Relaxed structures: Fe5Al3

One point defect at a time was put into Fe5Al3: Fe-on-Al antisite; Fe vacancy (next to 8 Fe). The perfect cell has 32 atoms. Its lattice was held, and the atoms relaxed.

Fe5Al3 (Im-3m), spin-polarized, relaxed in r2SCAN:
{"group": "Im-3m", "cell": {"a": 5.845}, "sites": [["Al", "6b", 0, 0, 0.5], ["Fe", "2a", 0, 0, 0], ["Fe", "8c", 0.25, 0.25, 0.25]]}

A neutral Fe-on-Al antisite in Fe5Al3 (Im-3m), 32-atom cell, spin-polarized, relaxed in r2SCAN:
{"group": "I4/mmm", "cell": {"a": 8.266, "c": 11.689}, "sites": [["Al", "2a", 0, 0, 0], ["Al", "4d", 0, 0.5, 0.25], ["Al", "8f", 0.25, 0.25, 0.25], ["Al", "8h", 0.2474, 0.2474, 0.5], ["Fe", "2b", 0, 0, 0.5], ["Fe", "4c", 0, 0.5, 0], ["Fe", "4e", 0, 0, 0.243], ["Fe", "16n", 0, 0.2428, 0.3725], ["Fe", "16n", 0, 0.2523, 0.1224]]}

A neutral Fe-on-Al antisite in Fe5Al3 (Im-3m), 32-atom cell, spin-polarized, relaxed in PBEsol:
{"group": "I4/mmm", "cell": {"a": 7.964, "c": 11.263}, "sites": [["Al", "2a", 0, 0, 0], ["Al", "4d", 0, 0.5, 0.25], ["Al", "8f", 0.25, 0.25, 0.25], ["Al", "8h", 0.2487, 0.2487, 0], ["Fe", "2b", 0, 0, 0.5], ["Fe", "4c", 0, 0.5, 0], ["Fe", "4e", 0, 0, 0.2485], ["Fe", "16n", 0, 0.2452, 0.3769], ["Fe", "16n", 0, 0.2502, 0.1256]]}

A neutral Fe vacancy (next to 8 Fe) in Fe5Al3 (Im-3m), 32-atom cell, spin-polarized, relaxed in r2SCAN:
{"group": "Fm-3m", "cell": {"a": 11.689}, "sites": [["Al", "24d", 0, 0.25, 0.25], ["Al", "24e", 0, 0, 0.2637], ["Fe", "4b", 0, 0, 0.5], ["Fe", "8c", 0.25, 0.25, 0.25], ["Fe", "32f", 0.1121, 0.1121, 0.1121], ["Fe", "32f", 0.129, 0.129, 0.371]]}

A neutral Fe vacancy (next to 8 Fe) in Fe5Al3 (Im-3m), 32-atom cell, spin-polarized, relaxed in PBEsol:
{"group": "Fm-3m", "cell": {"a": 11.263}, "sites": [["Al", "24d", 0, 0.25, 0.25], ["Al", "24e", 0, 0, 0.2614], ["Fe", "4b", 0, 0, 0.5], ["Fe", "8c", 0.25, 0.25, 0.25], ["Fe", "32f", 0.1152, 0.1152, 0.1152], ["Fe", "32f", 0.1279, 0.1279, 0.3721]]}
